Monoclinic Sc2Pd2Pt2Zn3 from first principles

This crystal was built from Sc2Pt4Zn3 (C2/m) by replacing 50% of the Pt by Pd in an ordered pattern.

Method
r2SCAN: meta-GGA DFT (VASP), gave the structure
PBEsol: plane-wave DFT (VASP), relaxed for itself
PET-OMat-S: machine-learned potential, relaxed for itself

Computing times, on virtual CPUs of a shared Intel Xeon server
Method | k-points | One run
r2SCAN (VASP) | 8×8×4 | 3.7 min on 8 CPUs
PBEsol (VASP) | 8×8×4 | 3 min on 2 CPUs
SCAN+rVV10 (VASP) | 8×8×4 | 9.3 min on 4 CPUs
rSCAN (VASP) | 8×8×4 | 7 min on 4 CPUs
PET-OMat-S | n/a | under 1 s on 1 CPU
One run is the wall time to compute the 9-atom cell from scratch, at fixed geometry with those k-points, plus any analysis of its bands, orbitals and charges, which differs between methods.

Optical values are for the mean permittivity over polarisations, from direct transitions, broadened by 0.1 eV or more, and lack excitons, local fields and phonons. They have a k-mesh of their own (12×12×6), which can leave them a few per cent off. Free electrons have Gaussian fillings of 0.2 eV here, and an assumed damping of 0.1 eV. In tests on known metals, the reflectance of orange or red light was typically 5 points off, but up to 30 in coloured ones such as copper and gold. In tests on known crystals, the index and extinction at 193 nm were typically 0.1 off, and at times 0.6. The density of states is a broadened average over interpolated bands, and can be 20% or more from the value at the Fermi level itself.

Structure
data_Sc2Pd2Pt2Zn3
_symmetry_space_group_name_H-M 'Cm'
_symmetry_Int_Tables_number 8
_cell_length_a 8.463
_cell_length_b 4.108
_cell_length_c 8.312
_cell_angle_alpha 90
_cell_angle_beta 103.91
_cell_angle_gamma 90
loop_
_atom_site_label
_atom_site_fract_x
_atom_site_fract_y
_atom_site_fract_z
Sc1 0.6809 0 0.2232
Sc2 0.3194 0 0.7779
Zn1 0.0002 0 0.0008
Zn2 0.6503 0 0.5581
Zn3 0.3486 0 0.4404
Pd1 0.9748 0 0.6625
Pt1 0.0251 0 0.3378
Pt2 0.6586 0 0.8875
Pd2 0.3419 0 0.1117

Properties
Property | r2SCAN | PBEsol | PET-OMat-S
Formation energy (eV/atom) | −0.842 | −0.796 | −0.795
Volume per atom (Å³) | 15.58 | 15.22 | 15.97
Reflectance at 589 nm (%) | 57.4 | 55.4 | n/a
Refractive index at 589 nm | 2.40 | 2.60 | n/a
Extinction coefficient at 193 nm | 2.09 | 2.20 | n/a
Bulk modulus (GPa) | n/a | n/a | 128
Density of states within 0.4 eV of E_F (states/eV per atom) | 0.32 | 0.34 | n/a

It has no band gap in r2SCAN.

Stability
At 0 K, PET-OMat-S finds no imaginary vibration in a supercell of 72 atoms. Its r2SCAN energy of mixing from Sc2Pt4Zn3 and Sc2Pd4Zn3 in the C2/m structure is −12 meV/atom.